Computed properties of CdZn3SeSTe2 (Cm)

CdZn3SeSTe2 was modelled from CdZn3Se2Te2 (Cmm2; itself made from CdZn3Se4 by substitution) by replacing 50% of the Se by S in an ordered pattern.

How was it computed?
Our DFT code relaxed the cell in PBE, with our DFT code's soft PAW datasets, plane waves to 420 eV, Gaussian smearing of 0.02 eV. That geometry also served for the hybrid PBE0@PBE (GPAW). A copy was also relaxed with the machine-learned potential PET-OMAD-S.

Computing times, on virtual CPUs of a shared Intel Xeon (Granite Rapids) server
Method | k-points | One run
PBE (our DFT code) | 5×5×5 | 2.6 min on 1 CPU
r2SCAN (our DFT code) | 5×5×5 | 4.5 min on 2 CPUs
PBE0@PBE (GPAW) | 3×3×3 | not given
PET-OMAD-S | n/a | under 1 s on 1 CPU
One run is the wall time to compute the 8-atom cell from scratch, at fixed geometry with those k-points, plus any analysis of its bands, orbitals and charges, which differs between methods.

Spin-orbit coupling is left out of the properties listed below, though the crystal holds Te. The formation energy's elemental references include the S8 molecule.

Where are the atoms?
The crystal is monoclinic (Cm). Its primitive cell in POSCAR format:
CdZn3SeSTe2
1.0
4.2643 -4.2351 -0.0068
4.2643 4.2351 -0.0068
-0.0096 0 5.9827
Zn S Se Cd Te
3 1 1 1 2
Direct
0.0083 0.4931 0.5232
0.4931 0.0083 0.5232
0.4936 0.4936 0.9747
0.2619 0.2619 0.7408
0.7378 0.7378 0.7403
0.0056 0.0056 0.9746
0.2591 0.7406 0.2616
0.7406 0.2591 0.2616

What is known of its stability?
At 0 K, PBE finds no imaginary vibration at the zone centre.

What does the calculation predict?
Property | PBE | PBE0@PBE | PET-OMAD-S
Band gap (eV) | 0.66 | 2.13 | n/a
Formation energy (eV/atom) | −0.550 | n/a | −0.508
Volume per atom (Å³) | 27.01 | n/a | 25.64
Bulk modulus (GPa) | 48 | n/a | 54
Harmonic-mean electron mass (m_e) | 0.083 | n/a | n/a

In PBE the gap is direct; the valence edge is mainly Te p.